Relaxed structures: Ca6HfO8

In Ca6HfO8, every Ca atom was replaced by Mg, Zn or Cd. Each began in the structure of Ca6HfO8, and the atoms and the lattice relaxed within its symmetry.

Ca6HfO8 (Fm-3m), relaxed in r2SCAN+D3(BJ):
{"group": "Fm-3m", "cell": {"a": 9.49}, "sites": [["Ca", "24d", 0, 0.25, 0.25], ["Hf", "4a", 0, 0, 0], ["O", "8c", 0.25, 0.25, 0.25], ["O", "24e", 0, 0, 0.2208]]}

Ca6HfO8 (Fm-3m), relaxed in HISS:
{"group": "Fm-3m", "cell": {"a": 9.518}, "sites": [["Ca", "24d", 0, 0.25, 0.25], ["Hf", "4a", 0, 0, 0], ["O", "8c", 0.25, 0.25, 0.25], ["O", "24e", 0, 0, 0.2196]]}

Mg6HfO8 (Fm-3m), relaxed in r2SCAN+D3(BJ):
{"group": "Fm-3m", "cell": {"a": 8.523}, "sites": [["Hf", "4a", 0, 0, 0], ["Mg", "24d", 0, 0.25, 0.25], ["O", "8c", 0.25, 0.25, 0.25], ["O", "24e", 0, 0, 0.2401]]}

Mg6HfO8 (Fm-3m), relaxed in HSE06:
{"group": "Fm-3m", "cell": {"a": 8.565}, "sites": [["Hf", "4a", 0, 0, 0], ["Mg", "24d", 0, 0.25, 0.25], ["O", "8c", 0.25, 0.25, 0.25], ["O", "24e", 0, 0, 0.239]]}

Mg6HfO8 (Fm-3m), relaxed in HISS:
{"group": "Fm-3m", "cell": {"a": 8.542}, "sites": [["Hf", "4a", 0, 0, 0], ["Mg", "24d", 0, 0.25, 0.25], ["O", "8c", 0.25, 0.25, 0.25], ["O", "24e", 0, 0, 0.2386]]}

Zn6HfO8 (Fm-3m), relaxed in PBEsol:
{"group": "Fm-3m", "cell": {"a": 8.609}, "sites": [["Hf", "4a", 0, 0, 0], ["O", "8c", 0.25, 0.25, 0.25], ["O", "24e", 0, 0, 0.2403], ["Zn", "24d", 0, 0.25, 0.25]]}

Zn6HfO8 (Fm-3m), relaxed in r2SCAN+D3(BJ):
{"group": "Fm-3m", "cell": {"a": 8.589}, "sites": [["Hf", "4a", 0, 0, 0], ["O", "8c", 0.25, 0.25, 0.25], ["O", "24e", 0, 0, 0.2403], ["Zn", "24d", 0, 0.25, 0.25]]}

Zn6HfO8 (Fm-3m), relaxed in HSE06:
{"group": "Fm-3m", "cell": {"a": 8.646}, "sites": [["Hf", "4a", 0, 0, 0], ["O", "8c", 0.25, 0.25, 0.25], ["O", "24e", 0, 0, 0.2386], ["Zn", "24d", 0, 0.25, 0.25]]}

Zn6HfO8 (Fm-3m), relaxed in HISS:
{"group": "Fm-3m", "cell": {"a": 8.603}, "sites": [["Hf", "4a", 0, 0, 0], ["O", "8c", 0.25, 0.25, 0.25], ["O", "24e", 0, 0, 0.2386], ["Zn", "24d", 0, 0.25, 0.25]]}

Cd6HfO8 (Fm-3m), relaxed in PBEsol:
{"group": "Fm-3m", "cell": {"a": 9.355}, "sites": [["Cd", "24d", 0, 0.25, 0.25], ["Hf", "4a", 0, 0, 0], ["O", "8c", 0.25, 0.25, 0.25], ["O", "24e", 0, 0, 0.2242]]}

Cd6HfO8 (Fm-3m), relaxed in r2SCAN+D3(BJ):
{"group": "Fm-3m", "cell": {"a": 9.352}, "sites": [["Cd", "24d", 0, 0.25, 0.25], ["Hf", "4a", 0, 0, 0], ["O", "8c", 0.25, 0.25, 0.25], ["O", "24e", 0, 0, 0.2241]]}

Cd6HfO8 (Fm-3m), relaxed in HISS:
{"group": "Fm-3m", "cell": {"a": 9.345}, "sites": [["Cd", "24d", 0, 0.25, 0.25], ["Hf", "4a", 0, 0, 0], ["O", "8c", 0.25, 0.25, 0.25], ["O", "24e", 0, 0, 0.2234]]}

Cd6HfO8 (Fm-3m), held on the lattice of Ca6HfO8, relaxed in r2SCAN:
{"group": "Fm-3m", "cell": {"a": 9.529}, "sites": [["Cd", "24d", 0, 0.25, 0.25], ["Hf", "4a", 0, 0, 0], ["O", "8c", 0.25, 0.25, 0.25], ["O", "24e", 0, 0, 0.2212]]}

Cd6HfO8 (Fm-3m), held on the lattice of Ca6HfO8, relaxed in PBEsol:
{"group": "Fm-3m", "cell": {"a": 9.476}, "sites": [["Cd", "24d", 0, 0.25, 0.25], ["Hf", "4a", 0, 0, 0], ["O", "8c", 0.25, 0.25, 0.25], ["O", "24e", 0, 0, 0.2222]]}

Cd6HfO8 (Fm-3m), held on the lattice of Ca6HfO8, relaxed in r2SCAN+D3(BJ):
{"group": "Fm-3m", "cell": {"a": 9.49}, "sites": [["Cd", "24d", 0, 0.25, 0.25], ["Hf", "4a", 0, 0, 0], ["O", "8c", 0.25, 0.25, 0.25], ["O", "24e", 0, 0, 0.2219]]}

Cd6HfO8 (Fm-3m), held on the lattice of Ca6HfO8, relaxed in HSE06:
{"group": "Fm-3m", "cell": {"a": 9.538}, "sites": [["Cd", "24d", 0, 0.25, 0.25], ["Hf", "4a", 0, 0, 0], ["O", "8c", 0.25, 0.25, 0.25], ["O", "24e", 0, 0, 0.2209]]}

Cd6HfO8 (Fm-3m), held on the lattice of Ca6HfO8, relaxed in HISS:
{"group": "Fm-3m", "cell": {"a": 9.518}, "sites": [["Cd", "24d", 0, 0.25, 0.25], ["Hf", "4a", 0, 0, 0], ["O", "8c", 0.25, 0.25, 0.25], ["O", "24e", 0, 0, 0.2207]]}
